Relaxed structures: Ba8IrO2

One point defect at a time was put into Ba8IrO2: Ba vacancy (9-fold site); O interstitial. The perfect cell has 33 atoms. Its lattice was held, and the atoms relaxed.

Ba8IrO2 (P-1), relaxed in r2SCAN+D3(BJ)-ATM:
{"group": "P-1", "cell": {"a": 7.269, "b": 8.825, "c": 8.825, "alpha": 74.12, "beta": 89.1, "gamma": 89.1}, "sites": [["Ba", "2i", 0.2248, 0.9253, 0.2939], ["Ba", "2i", 0.2254, 0.2931, 0.9257], ["Ba", "2i", 0.2766, 0.3651, 0.3649], ["Ba", "2i", 0.2898, 0.8316, 0.8326], ["Ir", "1a", 0, 0, 0], ["O", "2i", 0.3632, 0.1997, 0.2008]]}

A neutral Ba vacancy (9-fold site) in Ba8IrO2 (P-1), 33-atom cell, relaxed in r2SCAN:
32
Lattice="6.9013 5.3797 7.3552 -7.2928 5.3795 7.2718 -0.1959 -10.7593 7.3135" pbc="T T T"
O 2.733 0.006 4.688
Ba -2.596 -0.208 5.163
Ba 1.408 -1.957 5.693
Ba 1.385 1.94 5.667
Ir -0.176 -10.693 7.32
Ir -0.259 -0.033 7.281
Ba -1.842 1.976 8.807
Ba 5.356 3.433 8.924
Ba -1.79 -8.811 9.031
Ba -1.751 -1.915 9.002
Ba 1.694 5.394 9.282
Ba 1.648 -5.338 9.355
Ba -5.38 0.025 9.389
Ba -4.967 5.382 9.42
Ba 2.1 0.078 9.546
O -3.069 0.053 9.977
O 3.974 5.328 9.99
O 3.902 -5.248 10.091
O 2.825 -0.713 11.726
O -4.599 -5.317 11.868
Ba -2.289 -5.339 12.506
Ba -2.536 0.141 12.5
Ba 4.369 -5.309 12.565
Ba -2.265 5.321 12.597
Ba 4.835 -0.073 12.657
Ba 1.208 8.876 12.936
Ba -5.85 -3.366 12.976
Ba 1.191 -1.945 13.042
Ir -0.522 -0.121 14.846
Ba -2.057 -1.908 16.313
Ba -2.009 1.97 16.273
Ba 1.861 0.183 16.683

A neutral Ba vacancy (9-fold site) in Ba8IrO2 (P-1), 33-atom cell, relaxed in PBEsol:
32
Lattice="6.8672 5.0823 7.193 -7.3164 5.0824 7.1673 -0.2244 -10.1653 7.1806" pbc="T T T"
O 2.673 0.003 4.603
Ba -2.586 -0.185 5.116
Ba 1.329 1.916 5.531
Ba 1.352 -1.933 5.56
Ir -0.28 -0.025 7.143
Ir -0.204 -10.088 7.191
Ba -1.836 1.956 8.681
Ba 5.355 3.167 8.778
Ba -1.788 -8.23 8.895
Ba -1.739 -1.895 8.868
Ba 1.726 5.103 9.114
Ba 1.671 -5.038 9.187
Ba -5.336 0.012 9.18
Ba -5.021 5.088 9.237
Ba 2.036 0.087 9.321
O -3.064 0.049 9.787
O 3.981 5.045 9.785
O 2.751 -0.742 11.478
O -4.695 -5.019 11.678
Ba -2.416 -5.035 12.31
Ba -2.605 0.116 12.307
Ba 4.334 -5.006 12.36
Ba 4.723 -0.069 12.405
Ba -2.374 5.013 12.374
Ba -5.944 -3.086 12.737
Ba 1.109 8.316 12.675
Ba 1.089 -1.91 12.771
Ir -0.583 -0.107 14.565
Ba -2.047 1.951 16.009
Ba -2.095 -1.876 16.053
Ba 1.781 0.182 16.342
O -3.415 0.133 17.06

A neutral Ba vacancy (9-fold site) in Ba8IrO2 (P-1), 33-atom cell, relaxed in r2SCAN+D3(BJ)-ATM:
32
Lattice="6.8526 5.3181 7.3119 -7.2324 5.3181 7.2205 -0.1899 -10.6363 7.2662" pbc="T T T"
O 2.732 0 4.649
Ba -2.613 -0.248 5.148
Ba 1.403 -1.959 5.643
Ba 1.383 1.931 5.617
Ir -0.257 -0.042 7.227
Ir -0.169 -10.558 7.273
Ba -1.83 1.973 8.746
Ba 5.321 3.374 8.875
Ba -1.777 -8.69 9
Ba -1.735 -1.915 8.96
Ba 1.657 5.323 9.224
Ba 1.62 -5.27 9.288
Ba -5.36 0.024 9.307
Ba -4.897 5.325 9.338
Ba 2.093 0.086 9.481
O -3.057 0.055 9.912
O 3.935 5.261 9.94
O 3.868 -5.174 10.038
O 2.836 -0.755 11.635
O -4.539 -5.25 11.777
Ba -2.237 -5.279 12.437
Ba -2.521 0.153 12.428
Ba 4.321 -5.233 12.509
Ba -2.208 5.247 12.519
Ba 4.827 -0.084 12.585
Ba 1.207 8.763 12.834
Ba -5.787 -3.299 12.88
Ba 1.182 -1.947 12.958
Ir -0.499 -0.098 14.745
Ba -2.028 -1.888 16.219
Ba -1.989 1.988 16.186
Ba 1.883 0.206 16.553

A neutral O interstitial in Ba8IrO2 (P-1), 33-atom cell, relaxed in r2SCAN:
34
Lattice="6.9013 5.3797 7.3552 -7.2928 5.3795 7.2718 -0.1959 -10.7593 7.3135" pbc="T T T"
Ir -0.067 0.049 0.066
O 2.65 -0.055 4.741
Ba -2.495 0.08 5.264
Ba 1.329 -1.992 5.76
Ba 1.424 1.95 5.781
Ir -0.174 0.005 7.428
Ba -1.652 -8.722 9.006
Ba -1.821 -1.973 9.014
Ba -1.722 1.952 9.079
Ba 5.11 3.587 9.054
Ba 1.862 -5.463 9.404
Ba -5.401 0.098 9.369
Ba 2.154 -0.061 9.498
Ba -5.007 5.298 9.474
Ba 1.597 6.027 9.621
O -3.101 -0.007 10.018
O 4.014 5.623 10.135
O 2.549 0.008 12.017
O -4.558 -5.422 12.055
Ba -2.718 -0.025 12.57
Ba -2.282 -5.442 12.711
Ba 4.328 -5.221 12.655
Ba 4.848 -0.019 12.674
Ba -2.361 5.275 12.711
Ba 1.168 -1.927 12.948
Ba 1.081 8.713 12.867
Ba -5.856 -3.477 12.989
Ba 1.257 1.95 13.08
Ir -0.395 0.019 14.56
Ba -1.902 1.94 16.314
Ba -1.663 -1.996 16.557
Ba 1.878 -0.378 16.866
O -3.15 0.013 17.407
O 0.644 -2.457 17.648

A neutral O interstitial in Ba8IrO2 (P-1), 33-atom cell, relaxed in PBEsol:
34
Lattice="6.8672 5.0823 7.193 -7.3164 5.0824 7.1673 -0.2244 -10.1653 7.1806" pbc="T T T"
Ir -0.06 0.055 0.077
O 2.59 -0.013 4.649
Ba -2.495 0.057 5.213
Ba 1.285 -1.949 5.615
Ba 1.35 1.941 5.652
Ir -0.203 -0.007 7.285
Ba -1.68 -8.163 8.887
Ba -1.806 -1.962 8.878
Ba -1.725 1.915 8.941
Ba 5.144 3.291 8.89
Ba 1.89 -5.154 9.209
Ba -5.36 0.081 9.22
Ba 2.088 -0.067 9.286
Ba -5.057 5.024 9.289
Ba 1.625 5.586 9.414
O -3.086 -0.026 9.83
O 4.021 5.28 9.929
O 2.45 0.014 11.801
O -4.653 -5.09 11.868
Ba 4.308 -4.945 12.424
Ba -2.744 -0.009 12.375
Ba 4.723 -0.015 12.416
Ba -2.408 -5.108 12.508
Ba -2.473 5.013 12.493
Ba 1.02 8.169 12.638
Ba 1.082 -1.903 12.687
Ba -5.962 -3.179 12.757
Ba 1.165 1.933 12.809
Ir -0.459 0.033 14.297
Ba -1.937 1.918 16.048
Ba -1.703 -1.969 16.253
Ba 1.78 -0.321 16.526
O -3.178 0 17.086
O 0.577 -2.379 17.321

A neutral O interstitial in Ba8IrO2 (P-1), 33-atom cell, relaxed in r2SCAN+D3(BJ)-ATM:
34
Lattice="6.8526 5.3181 7.3119 -7.2324 5.3181 7.2205 -0.1899 -10.6363 7.2662" pbc="T T T"
Ir -0.06 0.048 0.069
O 2.65 -0.053 4.701
Ba -2.492 0.073 5.248
Ba 1.33 -1.991 5.71
Ba 1.416 1.946 5.727
Ir -0.167 0 7.377
Ba -1.638 -8.606 8.962
Ba -1.804 -1.977 8.966
Ba -1.704 1.947 9.028
Ba 5.089 3.516 9.013
Ba 1.821 -5.391 9.343
Ba -5.378 0.092 9.295
Ba 2.163 -0.055 9.42
Ba -4.936 5.242 9.389
Ba 1.573 5.921 9.547
O -3.082 -0.01 9.957
O 3.983 5.546 10.079
O 2.547 0.009 11.933
O -4.503 -5.351 11.969
Ba -2.711 -0.021 12.502
Ba -2.231 -5.372 12.634
Ba 4.282 -5.17 12.597
Ba 4.84 -0.018 12.607
Ba -2.306 5.222 12.629
Ba 1.09 8.599 12.789
Ba -5.804 -3.409 12.89
Ba 1.166 -1.921 12.858
Ba 1.257 1.954 12.982
Ir -0.389 0.03 14.467
Ba -1.885 1.945 16.221
Ba -1.656 -1.984 16.453
Ba 1.886 -0.366 16.745
O -3.135 0.019 17.304
O 0.648 -2.441 17.531
